Relaxed structures: Sn4S5Te2Se

The amount of I in Sn4S5Te2Se was varied, by putting it in place of one Te atom in cells of 36 and 24 atoms. In each cell the atoms and the lattice relaxed.

Sn4S5Te2Se (Cm), relaxed in r2SCAN:
{"group": "Cm", "cell": {"a": 13.301, "b": 7.622, "c": 7.845, "beta": 125.78}, "sites": [["S", "2a", 0.1203, 0.5, 0.8489], ["S", "2a", 0.1349, 0, 0.8671], ["S", "2a", 0.136, 0, 0.4089], ["S", "4b", 0.3723, 0.2353, 0.8734], ["Se", "2a", 0.1296, 0.5, 0.3875], ["Sn", "2a", 0.3745, 0, 0.1136], ["Sn", "2a", 0.3755, 0, 0.6368], ["Sn", "4b", 0.1303, 0.2449, 0.6326], ["Te", "4b", 0.3619, 0.2711, 0.3625]]}

I substituting for Te in Sn4S5Te2Se (Cm), 16.7% I, relaxed in r2SCAN:
36
Lattice="0.0068 -4.514 6.423 0.0095 8.7814 6.2507 -11.474 6.6456 -0.0991" pbc="T T T"
S -2.026 1.059 0.735
S -7.652 4.367 0.892
Sn -1.946 3.13 2.2
Sn -7.664 6.668 2.224
Sn -5.695 3.273 2.301
S -3.787 2.198 3.72
S -7.659 8.833 3.656
Se -7.651 2.159 3.869
Se -0.03 2.178 3.868
Te -9.753 5.622 3.982
Te -5.605 5.624 3.981
I -2.09 5.636 4.031
Te -1.759 -1.039 4.06
Sn -11.364 10.921 5.542
Sn -7.661 4.332 5.577
S -9.559 9.899 7.031
S -5.619 9.921 7.044
S -11.459 13.017 7.027
S -1.749 3.235 7.127
S -9.467 3.269 7.125
S -5.862 3.267 7.121
S -7.655 6.409 7.129
S -3.776 -0.254 7.237
S -3.831 6.48 7.229
S -0.03 -0.138 7.357
Sn -11.364 8.833 8.5
Sn -9.496 5.381 8.623
Sn -5.777 5.391 8.624
Sn -1.876 5.387 8.634
Sn -3.836 8.775 8.555
Sn -9.569 12.065 8.558
S 0.013 4.294 10.065
Se -3.835 4.284 10.189
Te -9.395 7.754 10.317
Te -5.918 7.754 10.323
Sn -3.833 6.448 11.893

I substituting for Te in Sn4S5Te2Se (Cm), 16.7% I, relaxed in PBE:
36
Lattice="0.0096 -4.5601 6.5042 0.0066 8.8791 6.3354 -11.5282 6.7224 -0.0989" pbc="T T T"
S -2.034 1.072 0.743
S -7.687 4.419 0.909
Sn -1.953 3.158 2.224
Sn -7.708 6.751 2.25
Sn -5.717 3.317 2.333
S -7.697 8.929 3.701
S -3.801 2.222 3.762
Se -7.684 2.182 3.919
Se -0.027 2.191 3.916
Te -9.833 5.686 4.031
Te -5.625 5.7 4.031
Te -1.75 -1.04 4.108
I -2.119 5.694 4.087
Sn -11.41 11.044 5.622
Sn -7.702 4.384 5.655
S -9.591 10.021 7.134
S -5.655 10.041 7.143
S -11.51 13.163 7.121
S -9.519 3.317 7.222
S -5.889 3.314 7.216
S -1.753 3.275 7.227
S -7.69 6.482 7.219
S -3.787 -0.256 7.328
S -3.852 6.552 7.33
S -0.025 -0.141 7.456
Sn -11.411 8.942 8.617
Sn -9.537 5.448 8.736
Sn -1.881 5.447 8.747
Sn -5.806 5.454 8.735
Sn -3.861 8.879 8.662
Sn -9.616 12.202 8.671
S -11.513 11.068 10.097
Se -3.857 4.329 10.318
Te -5.978 7.845 10.456
Te -9.408 7.854 10.453
Sn -3.855 6.521 12.052

I substituting for Te in Sn4S5Te2Se (Cm), 25% I, relaxed in r2SCAN:
24
Lattice="7.6708 0.0036 0.0151 -3.8207 2.1162 6.328 -0.0069 -13.2803 0.2" pbc="T T T"
S 5.671 -12.136 0.938
S 1.858 -5.589 0.89
S 5.877 -5.504 0.913
S 0.039 -2.389 0.934
S 2.031 -12.182 0.991
S 3.817 -9.021 0.983
S 3.782 -2.273 1.045
S -0.011 -8.93 1.067
Sn 3.92 0.078 2.223
Sn -0.004 -6.669 2.444
Sn 1.898 -3.495 2.358
Sn 5.815 -3.388 2.432
Sn 1.937 -10.033 2.48
Sn 5.703 -10.001 2.476
S 3.819 -11.118 3.916
S 0.036 -4.449 3.853
Se -0.037 -11.125 4.038
Se 3.813 -4.494 3.99
Te -1.821 -1.008 4.077
Te -2.105 -7.665 4.18
Te 2.089 -7.688 4.176
I 1.713 -1.01 4.158
Sn -0.006 -8.961 5.743
Sn 3.92 -2.391 5.756

I substituting for Te in Sn4S5Te2Se (Cm), 25% I, relaxed in PBE:
24
Lattice="7.7163 -0.0008 0.0178 -3.8425 2.1421 6.4071 0.0008 -13.4146 0.1976" pbc="T T T"
S 5.713 -12.254 0.947
S 1.879 -5.645 0.904
S 5.918 -5.558 0.931
S 0.054 -2.418 0.948
S 2.047 -12.306 1.001
S 3.841 -9.115 0.988
S -0.008 -9.022 1.075
S 3.808 -2.297 1.07
Sn 3.943 0.084 2.248
Sn 1.916 -3.54 2.388
Sn 1.952 -10.136 2.504
Sn 5.736 -10.102 2.5
Sn 0.001 -6.735 2.471
Sn 5.862 -3.424 2.469
S 0.047 -4.497 3.899
S 3.845 -11.233 3.955
Se 3.844 -4.551 4.044
Se -0.041 -11.243 4.076
Te -1.823 -1.002 4.126
Te 2.129 -7.763 4.221
Te -2.137 -7.734 4.227
I 1.708 -1.022 4.216
Sn -0.002 -9.05 5.812
Sn 3.951 -2.415 5.836
